Computed properties of PbZn3Se3Te (Pmm2)

PbZn3Se3Te was derived from PbCd3Se3Te (Pmm2; itself made from Cd4Se3Te by substitution) by replacing Cd by Zn.

How was it computed?
The geometry is from HSE06 (VASP, 450 eV cutoff) under symmetry constraints. Single-point runs followed with TM (VASP). Values from r2SCAN (VASP) and the machine-learned potential PET-OMAD-S follow a separate relaxation.

Computing times, on virtual CPUs of a shared Intel Xeon server
Method | k-points | One run
HSE06 (VASP) | 4×2×3 | 3.9 min on 12 CPUs
r2SCAN (VASP) | 8×4×6 | 4.3 min on 6 CPUs
TM (VASP) | 8×4×6 | 8.9 min on 2 CPUs
r2SCANh (VASP) | 3×2×2 | 2.7 min on 4 CPUs
PET-OMAD-S | n/a | under 1 s on 1 CPU
One run is the wall time to compute the 8-atom cell from scratch, at fixed geometry with those k-points, plus any analysis of its bands, orbitals and charges, which differs between methods. Semilocal runs correct the energies, forces and stresses of HSE06 (VASP) for a coarse k-mesh, and a single run's time leaves them out.

Spin-orbit coupling is left out of the properties listed below, though the crystal holds Pb and Te. TM is Tao and Mo's meta-GGA, which comes from an expansion of the density matrix. TM typically makes a semiconductor's gap 1.0 eV too narrow. The HSE06 k-mesh is coarse, which can put its gap about 0.05 eV off.

Where are the atoms?
The crystal is orthorhombic (Pmm2). Its primitive cell in extended XYZ format, in Å:
8
Lattice="4.206 0 0 0 8.7259 0 0 0 6.1492" pbc="T T T"
Se 2.103 2.402 1.375
Se 0 0 5.133
Se 2.103 6.324 1.375
Zn 0 2.295 0.044
Zn 0 6.431 0.044
Zn 2.103 4.363 2.852
Te 0 4.363 4.474
Pb 2.103 0 3.15

Pb has 4 Se at 2.89 to 2.99 Å.

What does the calculation predict?
Property | Method and value
Band gap (eV) | HSE06 gives 1.76, r2SCAN gives 1.31, TM gives 1.10
Formation energy (eV/atom) | HSE06 gives −0.642, r2SCAN gives −0.631, PET-OMAD-S gives −0.471
Volume per atom (Å³) | HSE06 gives 28.21, r2SCAN gives 27.80, PET-OMAD-S gives 27.25
Harmonic-mean electron mass (m_e) | r2SCAN gives 0.510
Harmonic-mean hole mass (m_e) | r2SCAN gives 0.77

In HSE06 the gap is indirect; the conduction edge is mainly Pb p and Se p.

What is known of its stability?
At 0 K, PET-OMAD-S finds almost no stiffness against one strain.